Li6CdZn (R-3m)

The starting structure is that of Li3Cd (I4/mmm), with half of the Cd replaced by Zn in one ordered arrangement.

Method
Structure relaxed by PBEsol in the program Quantum ESPRESSO. Relaxed separately: the machine-learned potential MACE-MPA-0, TPSS (VASP) and LDA (VASP).

Computing times, on virtual CPUs of a shared server
Method | k-points | One run
PBEsol (Quantum ESPRESSO) | 10×10×10 | 3.6 min on 8 CPUs
LDA (VASP) | 10×10×10 | not given
TPSS (VASP) | 10×10×10 | not given
MACE-MPA-0 | n/a | under 1 s on 1 CPU
One run is the wall time to compute the 8-atom cell from scratch, at fixed geometry with those k-points, plus any analysis of its bands, orbitals and charges, which differs between methods.

The density of states is a broadened average over interpolated bands, and can be 20% or more from the value at the Fermi level itself.

Properties
Formation energy (eV/atom): PBEsol gives −0.123, MACE-MPA-0 gives −0.141, LDA gives −0.147
Volume per atom (Å³): PBEsol gives 16.73, MACE-MPA-0 gives 17.72, TPSS gives 17.28, LDA gives 15.88
Bulk modulus (GPa): MACE-MPA-0 gives 18
Density of states at E_F (states/eV per atom): PBEsol gives 0.45, TPSS gives 0.45, LDA gives 0.44
Highest phonon at Γ (cm⁻¹): MACE-MPA-0 gives 343

It has no band gap in PBEsol.

Stability
At 0 K, local-orbital PBEsol in the program SIESTA finds almost no stiffness against one strain.

Structure
The crystal is trigonal (R-3m). Its primitive cell in POSCAR format:
Li6CdZn
1.0
2.2789 -3.9472 0
4.5579 0 0
-2.2789 1.3157 7.4404
Li Zn Cd
6 1 1
Direct
0.8717 0.8717 0.6152
0.6213 0.6213 0.864
0.2522 0.2522 0.7567
0.3787 0.3787 0.136
0.1283 0.1283 0.3848
0.7478 0.7478 0.2433
0.5 0.5 0.5
0 0 0